Relaxed structures: SrZrPI

Films of SrZrPI with (11-20) faces were cut to different thicknesses. Each has the bulk's composition, and bare surfaces. Indices refer to the conventional cell of the ordered crystal (R3m). The in-plane lattice was held at the bulk's, and all atoms relaxed.

The (11-20) surface of SrZrPI (R3m), 6.0 Å film, relaxed in r2SCAN (VASP):
12
Lattice="7.9446 -0.003 0 -2.1146 6.7815 0 0 0 17.0326" pbc="T T F"
Sr 2.071 1.835 6.25
I 6.487 3.428 6.257
P 2.015 6.64 6.486
Zr 4.008 5.24 7.1
I 0.031 0.34 8.516
Zr 5.058 1.173 8.516
P 3.096 3.268 8.516
Sr 0.548 4.995 8.516
Zr 4.008 5.24 9.933
P 2.015 6.64 10.547
Sr 2.071 1.835 10.782
I 6.487 3.428 10.776

The (11-20) surface of SrZrPI (R3m), 6.0 Å film, relaxed in PBEsol (VASP):
12
Lattice="7.8181 -0.0017 0 -2.0799 6.6701 0 0 0 17.0326" pbc="T T F"
Sr 2.015 1.815 6.253
I 6.357 3.319 6.354
P 2.023 6.564 6.496
Zr 3.967 5.116 7.111
I 0.02 0.342 8.516
Zr 4.982 1.245 8.516
P 3.024 3.189 8.516
Sr 0.547 4.942 8.516
Zr 3.967 5.116 9.921
P 2.023 6.564 10.536
I 6.357 3.319 10.678
Sr 2.015 1.815 10.779
